Relaxed structures: PNO

In PNO, every P atom was replaced by As or Sb. Each began in the structure of PNO, and the atoms and the lattice relaxed within its symmetry.

PNO (I212121), relaxed in r2SCAN (VASP):
{"group": "I2_12_12_1", "cell": {"a": 4.441, "b": 4.77, "c": 7.015}, "sites": [["N", "4a", 0.1428, 0, 0.75], ["O", "4b", 0.25, 0.3736, 0.5], ["P", "4c", 0, 0.25, 0.6392]]}

PNO (I212121), relaxed in vdW-DF2 (VASP):
{"group": "I2_12_12_1", "cell": {"a": 4.524, "b": 4.828, "c": 7.097}, "sites": [["N", "4a", 0.1424, 0, 0.75], ["O", "4b", 0.25, 0.3761, 0.5], ["P", "4c", 0, 0.25, 0.6399]]}

PNO (I212121), relaxed in SCAN (VASP):
{"group": "I2_12_12_1", "cell": {"a": 4.429, "b": 4.758, "c": 7.006}, "sites": [["N", "4a", 0.1438, 0, 0.75], ["O", "4b", 0.25, 0.3743, 0.5], ["P", "4c", 0, 0.25, 0.6393]]}

AsNO (I212121), relaxed in r2SCAN (VASP):
{"group": "I2_12_12_1", "cell": {"a": 4.789, "b": 5.092, "c": 7.308}, "sites": [["As", "4c", 0, 0.25, 0.6422], ["N", "4a", 0.1835, 0, 0.75], ["O", "4b", 0.25, 0.4006, 0.5]]}

AsNO (I212121), relaxed in PBEsol (VASP):
{"group": "I2_12_12_1", "cell": {"a": 4.858, "b": 5.128, "c": 7.262}, "sites": [["As", "4c", 0, 0.25, 0.6422], ["N", "4a", 0.1853, 0, 0.75], ["O", "4b", 0.25, 0.4043, 0.5]]}

AsNO (I212121), relaxed in vdW-DF2 (VASP):
{"group": "I2_12_12_1", "cell": {"a": 4.967, "b": 5.247, "c": 7.412}, "sites": [["As", "4c", 0, 0.25, 0.6431], ["N", "4a", 0.188, 0, 0.75], ["O", "4b", 0.25, 0.4051, 0.5]]}

AsNO (I212121), relaxed in SCAN (VASP):
{"group": "I2_12_12_1", "cell": {"a": 4.783, "b": 5.084, "c": 7.289}, "sites": [["As", "4c", 0, 0.25, 0.6426], ["N", "4a", 0.1867, 0, 0.75], ["O", "4b", 0.25, 0.4026, 0.5]]}

SbNO (I212121), relaxed in r2SCAN (VASP):
{"group": "I2_12_12_1", "cell": {"a": 5.32, "b": 5.84, "c": 7.686}, "sites": [["N", "4a", 0.1899, 0.5, 0.25], ["O", "4b", 0.25, 0.1076, 0.5], ["Sb", "4c", 0, 0.25, 0.3519]]}

SbNO (I212121), relaxed in vdW-DF2 (VASP):
{"group": "I2_12_12_1", "cell": {"a": 5.477, "b": 6.051, "c": 7.688}, "sites": [["N", "4a", 0.1938, 0.5, 0.25], ["O", "4b", 0.25, 0.1045, 0.5], ["Sb", "4c", 0, 0.25, 0.3498]]}

AsNO (I212121), held on the lattice of PNO, relaxed in r2SCAN (VASP):
{"group": "I2_12_12_1", "cell": {"a": 4.44, "b": 4.769, "c": 7.015}, "sites": [["As", "4c", 0, 0.25, 0.6435], ["N", "4a", 0.2254, 0, 0.75], ["O", "4b", 0.25, 0.4371, 0.5]]}

AsNO (I212121), held on the lattice of PNO, relaxed in vdW-DF2 (VASP):
{"group": "I2_12_12_1", "cell": {"a": 4.524, "b": 4.828, "c": 7.097}, "sites": [["As", "4c", 0, 0.25, 0.6443], ["N", "4a", 0.234, 0, 0.75], ["O", "4b", 0.25, 0.4458, 0.5]]}
